Sm2Mn12P7 (P-6)

The starting structure is Materials Project mp-1005829.

Method
VASP relaxed the atoms and the lattice in PBE, with PBE PAW potentials (P, Mn_pv, Sm_3), a 520 eV cutoff, Gaussian smearing of 0.1 eV and 3×3×7 k-points along the computed cell's own vectors. The spins are collinear and spin–orbit coupling is left out, so no moment has an orbital part. An atom's moment is the part within a sphere round it, so the atoms' moments needn't add up to the cell's. In a test, such moments on V to Ni lay typically 0.2 to 0.4 μB from measured ordered moments. In a test, a search of spin orders like the one below ended with antiparallel spins for three in four known antiferromagnets, and with parallel ones for seven in eight ferromagnets.

Computing times, on virtual CPUs of a shared Intel Xeon server
Method | k-points | Work | Runs | Total CPU time
PBE (VASP) | 3×3×7 | 1 cell of 21 atoms, relaxed | 5 | 4.6 h
A total includes any relaxation, mostly from another method's geometry, and further runs for band edges, spin states, other properties or references, whose cells and meshes can differ.

The 4f electrons of Sm are frozen in the core, as in Sm³⁺, so no computed moment includes theirs. By Hund's rules the free ion has 0.71 μB, from spin and orbit together, and a crystal's field can lower that. The PBE formation energy is against the pure elements, each relaxed by the same method, and has no fitted corrections. In a test on known compounds, such values lay typically 0.05 eV per atom from measured enthalpies, and over 0.18 in one case of ten. It doesn't show whether the crystal is stable against other compounds.

Structure
The crystal is hexagonal (P-6). Its 21-atom cell in fractional coordinates:
a, b, c = 9.336, 9.336, 3.623 Å; α, β, γ = 90°, 90°, 120°
P 0.1252 0.4044 0
P 0.5956 0.7208 0
P 0.2792 0.8748 0
P 0 0 0.5
P 0.4088 0.2921 0.5
P 0.7079 0.1166 0.5
P 0.8834 0.5912 0.5
Mn 0.423 0.0483 0.5
Mn 0.9516 0.3747 0.5
Mn 0.6253 0.577 0.5
Mn 0.1555 0.2745 0.5
Mn 0.7255 0.881 0.5
Mn 0.119 0.8445 0.5
Mn 0.3933 0.4377 0
Mn 0.5623 0.9556 0
Mn 0.0444 0.6067 0
Mn 0.2277 0.1046 0
Mn 0.8954 0.1231 0
Mn 0.8769 0.7723 0
Sm 0.6667 0.3333 0
Sm 0.3333 0.6667 0.5

Spin moments in μB, without the 4f electrons of Sm, in the same order of atoms:
PBE: −0.04 −0.04 −0.04 −0.02 −0.06 −0.06 −0.06 1.58 1.58 1.58 −0.59 −0.59 −0.59 1.82 1.82 1.82 2.59 2.59 2.59 −0.07 −0.05

Results
Property | Method and value
Net spin moment of the 21-atom cell, without the 4f electrons of Sm | PBE gives 15.89 μB
Formation energy | PBE gives −0.681 eV/atom
Volume | PBE gives 13.02 Å³ per atom

In PBE the state given has antiparallel spins that don't cancel, and no gap or one of under 0.1 eV. Its spins started with sizes of 4 μB on Mn. The crystal was first relaxed from a start with parallel spins, and two other patterns of signs were then tried at that geometry. The first state is the one given. The nearest other had antiparallel spins that don't cancel, with a net moment of 12.17 μB for this cell, and lay 10 meV per atom of Mn above it. So small a difference leaves the true order open. The relaxation kept the symmetry of the atoms and their starting spins. Any distortions of under 0.02 Å were then averaged out.